Relaxed structures: SnSi2Ge3

One point defect at a time was put into SnSi2Ge3: Si-on-Ge antisite (next to 4 Ge); Ge-on-Sn antisite; Li interstitial. The perfect cell has 24 atoms. Its lattice was held, and the atoms relaxed.

A neutral Si-on-Ge antisite (next to 4 Ge) in SnSi2Ge3 (P3m1), 24-atom cell, relaxed in PBEsol (GPAW):
{"group": "P3m1", "cell": {"a": 8.129, "c": 9.958}, "sites": [["Ge", "1b", "1/3", "2/3", 0.7488], ["Ge", "1c", "2/3", "1/3", 0.0732], ["Ge", "3d", 0.1689, 0.3378, 0.0714], ["Ge", "3d", 0.3333, 0.1666, 0.7442], ["Ge", "3d", 0.3333, 0.1667, 0.9922], ["Si", "1a", 0, 0, 0.4318], ["Si", "1a", 0, 0, 0.6678], ["Si", "1b", "1/3", "2/3", 0.9923], ["Si", "3d", 0.0007, 0.5003, 0.4346], ["Si", "3d", 0.0008, 0.5004, 0.6701], ["Sn", "1c", "2/3", "1/3", 0.3389], ["Sn", "3d", 0.1672, 0.3343, 0.3367]]}

A neutral Ge-on-Sn antisite in SnSi2Ge3 (P3m1), 24-atom cell, relaxed in PBEsol (GPAW):
{"group": "P3m1", "cell": {"a": 8.129, "c": 9.958}, "sites": [["Ge", "1a", 0, 0, 0.0867], ["Ge", "1a", 0, 0, 0.3399], ["Ge", "1c", "2/3", "1/3", 0.7379], ["Ge", "1c", "2/3", "1/3", 0.9886], ["Ge", "3d", 0.1652, 0.3303, 0.9955], ["Ge", "3d", 0.1656, 0.3312, 0.7464], ["Ge", "3d", 0.5001, 0.0002, 0.0725], ["Si", "1b", "1/3", "2/3", 0.4356], ["Si", "1b", "1/3", "2/3", 0.6723], ["Si", "3d", 0.3195, 0.1598, 0.4285], ["Si", "3d", 0.3303, 0.1651, 0.6653], ["Sn", "3d", 0.5001, 0.0002, 0.3381]]}

A neutral Li interstitial in SnSi2Ge3 (P3m1), 24-atom cell, relaxed in PBEsol (GPAW):
{"group": "P3m1", "cell": {"a": 8.129, "c": 9.958}, "sites": [["Ge", "1b", "1/3", "2/3", 0.7376], ["Ge", "1b", "1/3", "2/3", 0.9846], ["Ge", "1c", "2/3", "1/3", 0.0718], ["Ge", "3d", 0.1704, 0.3408, 0.0714], ["Ge", "3d", 0.3327, 0.1663, 0.7436], ["Ge", "3d", 0.3341, 0.167, 0.9914], ["Li", "1a", 0, 0, 0.1718], ["Si", "1a", 0, 0, 0.4363], ["Si", "1a", 0, 0, 0.6714], ["Si", "3d", 0.5009, 0.0017, 0.6714], ["Si", "3d", 0.5021, 0.0042, 0.4367], ["Sn", "1c", "2/3", "1/3", 0.3355], ["Sn", "3d", 0.1696, 0.3392, 0.3413]]}
